Computed properties of FeBSi (C2/m)

The starting structure is a calculated one from the Alexandria database (agm002020325).

How was it computed?
Structure relaxed by PBEsol in the program GPAW. Also run on that structure: r2SCAN (VASP). Relaxed separately: the machine-learned potential MACE-MPA-0.

Computing times, on virtual CPUs of a shared Intel Xeon server
Method | k-points | One run
PBEsol (GPAW) | 13×13×7 | 2.5 min on 8 CPUs
r2SCAN (VASP) | 13×13×7 | not given
MACE-MPA-0 | n/a | under 1 s on 1 CPU
PBEsol+DMFT (w2dynamics) | 12×12×6 | not given
One run is the wall time to compute the 6-atom cell from scratch, at fixed geometry with those k-points, plus any analysis of its bands, orbitals and charges, which differs between methods. DMFT's k-points and times are for primitive cells, which can have fewer atoms, and one run covers its bands and all the iterations of its loop.

A machine-learned potential finds that this structure, once disturbed, distorts and gains at least 23 meV per atom. The density of states is a broadened average over interpolated bands, and can be 20% or more from the value at the Fermi level itself. Bulk FeBSi was computed with parallel spins. At its relaxed geometry under PBEsol, one antiparallel start ends within 15 meV per magnetic atom, so the true order is left open.

What does the calculation predict?
Property | PBEsol | MACE-MPA-0 | r2SCAN
Formation energy (eV/atom) | −0.365 | −0.252 | n/a
Spin moment per atom (μB) | 0.18 | n/a | 0.23
Volume per atom (Å³) | 9.92 | 9.83 | n/a
Bulk modulus (GPa) | n/a | 136 | n/a
Density of states at E_F (states/eV per atom) | 0.32 | n/a | 0.17

It has no band gap in PBEsol, and the states at the Fermi level are mainly Fe d. Dynamical mean-field theory (PBEsol+DMFT in w2dynamics; U = 6.6 eV and J = 0.82 eV on Fe d) describes the paramagnet at 600 K. Such results depend on U and J. The paramagnet is a metal whose quasiparticles are damped, so its mass enhancement is rough. It has a mass enhancement of 2.0 and no large unscreened d moment.

What is known of its stability?
At 0 K, MACE-MPA-0 finds no imaginary vibration in a supercell of 48 atoms.

Where are the atoms?
data_FeBSi
_symmetry_space_group_name_H-M 'C2/m'
_symmetry_Int_Tables_number 12
_cell_length_a 7.079
_cell_length_b 3.122
_cell_length_c 5.671
_cell_angle_alpha 90
_cell_angle_beta 108.27
_cell_angle_gamma 90
loop_
_atom_site_label
_atom_site_fract_x
_atom_site_fract_y
_atom_site_fract_z
B1 0.5418 0 0.3678
Si1 0.1135 0 0.8702
Fe1 0.2298 0 0.3107